Monoclinic HfTiV2O8 from first principles

The starting structure is that of TiO2 (Pnma), with 1/2 of the Ti replaced by V and 1/4 of the Ti replaced by Hf in one ordered arrangement.

Method
The geometry is from PBEsol (VASP, 520 eV cutoff) under symmetry constraints. Single-point runs followed with PBE+U (Quantum ESPRESSO; U = 2 eV on Ti 3d and 2.75 eV on V 3d with atomic projectors) and r2SCAN (VASP). Values from the machine-learned potential PET-OMat-S follow a separate relaxation.

Computing times, on virtual CPUs of a shared server
Method | k-points | One run
PBEsol (VASP) | 4×7×3 | not given
PBE+U (Quantum ESPRESSO) | 4×7×3 | 7.5 min on 8 CPUs
r2SCAN (VASP) | 4×7×3 | not given
HSE03 (VASP) | 2×4×2 | not given
PET-OMat-S | n/a | under 1 s on 1 CPU
One run is the wall time to compute the 12-atom cell from scratch, at fixed geometry with those k-points, plus any analysis of its bands, orbitals and charges, which differs between methods.

The spins were started parallel, and another order may lie lower.

Structure
The crystal is monoclinic (Pm). Its primitive cell in POSCAR format:
HfTiV2O8
1.0
-0.0699 6.0227 0
0 0 -3.7822
-8.9207 -0.0026 0
O Ti V Hf
8 1 2 1
Direct
0.4729 0.5 0.9051
0.7449 0 0.7512
0.2215 0.5 0.2422
0.5488 0 0.0688
0.9938 0.5 0.5861
0.2556 0 0.7427
0.7404 0.5 0.2861
0.0221 0 0.4196
0.006 0 0.6357
0.5016 0 0.8525
0.9935 0.5 0.373
0.4989 0.5 0.137

Hf has 5 O at 1.91 to 2.08 Å; Ti has 5 O at 1.79 to 1.94 Å; V has 5 O at 1.71 to 1.96 Å.

Properties
Property | Method and value
Band gap (eV) | PBEsol gives 0.00, PBE+U gives 0.83, r2SCAN gives 0.47
Formation energy (eV/atom) | PBEsol gives −2.803
Spin moment per atom (μB) | PBEsol gives 0.17, PBE+U gives 0.17, r2SCAN gives 0.17
Volume per atom (Å³) | PBEsol gives 16.93, PET-OMat-S gives 17.70
Bulk modulus (GPa) | PET-OMat-S gives 65

It has no band gap in PBEsol.

Stability
At 0 K, PET-OMat-S finds no imaginary vibration in a supercell of 48 atoms.